Relaxed structures: NbSi2

The amount of As in NbSi2 was varied, by putting it in place of one Si atom in cells of 27 and 9 atoms. In each cell the atoms and the lattice relaxed.

NbSi2 (P6222), relaxed in WC (Quantum ESPRESSO):
{"group": "P6_222", "cell": {"a": 4.783, "c": 6.58}, "sites": [["Nb", "3d", 0, 0.5, "1/6"], ["Si", "6j", 0.1596, 0.3191, 0.5]]}

NbSi2 (P6222), relaxed in rSCAN (GPAW):
{"group": "P6_222", "cell": {"a": 4.799, "c": 6.577}, "sites": [["Nb", "3d", 0, 0.5, "1/6"], ["Si", "6j", 0.1586, 0.3172, 0.5]]}

As substituting for Si in NbSi2 (P6222), 5.56% As, relaxed in PBE (GPAW):
27
Lattice="4.8215 0 6.6269 -2.407 4.1769 6.6242 -2.407 -4.1769 6.6242" pbc="T T T"
Si -0.002 -1.334 3.313
Si -0.036 1.297 3.312
Nb -1.205 -2.091 5.518
Si 1.156 -0.671 5.522
Si -1.151 0.678 5.507
Si -1.263 -3.527 7.721
Nb 1.209 -2.093 7.734
Si 3.67 -0.67 7.734
Si -1.189 -0.638 7.67
Si 1.161 0.672 7.723
Nb -1.201 2.087 7.729
Nb 0.004 -4.167 9.938
As 0.004 -1.333 9.938
Nb -2.399 -0.011 9.94
Nb 2.406 -0.011 9.935
Si 0.004 1.396 9.938
Nb -1.201 -2.093 12.141
Si -3.662 -0.67 12.142
Nb 1.209 2.087 12.146
Si 1.27 -3.527 12.155
Si 1.196 -0.638 12.205
Si -1.154 0.672 12.153
Nb 1.212 -2.091 14.357
Si -1.148 -0.671 14.354
Si 1.158 0.678 14.368
Si 0.009 -1.334 16.562
Si 0.043 1.297 16.563

As substituting for Si in NbSi2 (P6222), 16.7% As, relaxed in PBE (GPAW):
9
Lattice="4.8424 0 0.0103 -2.4212 4.1977 -0.0051 0.0142 0 6.6439" pbc="T T T"
Si 1.165 0.676 1.109
Nb 3.639 2.09 1.122
Si 1.216 3.545 1.052
Si 0.007 1.336 3.322
As 2.428 2.849 3.327
Nb 0.007 4.181 3.322
Si 3.691 0.676 5.545
Nb 1.218 2.09 5.532
Si -1.202 3.545 5.592

As substituting for Si in NbSi2 (P6222), 16.7% As, relaxed in WC (Quantum ESPRESSO):
9
Lattice="4.8116 0 0.0097 -2.4058 4.1697 -0.0049 0.0134 0 6.6117" pbc="T T T"
Si 1.208 3.52 1.048
Si 1.158 0.673 1.103
Nb 3.615 2.076 1.117
Si 0.007 1.328 3.306
As 2.413 2.829 3.311
Nb 0.007 4.154 3.306
Si 3.667 0.673 5.518
Nb 1.21 2.076 5.504
Si -1.195 3.52 5.564

As substituting for Si in NbSi2 (P6222), 16.7% As, relaxed in rSCAN (GPAW):
9
Lattice="4.8271 0 0.0094 -2.4136 4.1837 -0.0047 0.013 0 6.6054" pbc="T T T"
Si 1.215 3.536 1.045
Si 1.158 0.673 1.101
Nb -1.2 2.084 1.109
Si 0.006 1.322 3.303
As 2.42 2.844 3.307
Nb 0.006 4.166 3.303
Si 3.682 0.673 5.514
Nb 1.213 2.084 5.497
Si -1.202 3.536 5.561
